Relaxed structures: Al2PAs

In Al2PAs, one Al atom in 16 (next to 4 P) was replaced by Ti or Zn. All runs used one cell of 32 atoms, in which the atoms and the lattice relaxed.

Ti substituting for Al (next to 4 P) in Al2PAs (P-4m2), 1 in 16, spin-polarized, relaxed in PBE:
{"group": "I-4m2", "cell": {"a": 7.97, "c": 22.457}, "sites": [["Al", "2b", 0, 0, 0.5], ["Al", "2c", 0, 0.5, 0.25], ["Al", "2d", 0, 0.5, 0.75], ["Al", "4e", 0, 0, 0.249], ["Al", "4f", 0, 0.5, 0.0001], ["Al", "16j", 0.2486, 0.2488, 0.6207], ["As", "8i", 0, 0.2487, 0.314], ["As", "8i", 0, 0.2508, 0.8152], ["P", "8i", 0, 0.2497, 0.5601], ["P", "8i", 0, 0.2537, 0.0614], ["Ti", "2a", 0, 0, 0]]}

Zn substituting for Al (next to 4 P) in Al2PAs (P-4m2), 1 in 16, relaxed in PBE:
{"group": "I-4m2", "cell": {"a": 7.917, "c": 22.592}, "sites": [["Al", "2b", 0, 0, 0.5], ["Al", "2c", 0, 0.5, 0.25], ["Al", "2d", 0, 0.5, 0.75], ["Al", "4e", 0, 0, 0.2487], ["Al", "4f", 0, 0.5, 0.0012], ["Al", "16j", 0.2484, 0.2514, 0.1194], ["As", "8i", 0, 0.2483, 0.3141], ["As", "8i", 0, 0.2511, 0.8154], ["P", "8i", 0, 0.2502, 0.56], ["P", "8i", 0, 0.2503, 0.0605], ["Zn", "2a", 0, 0, 0]]}
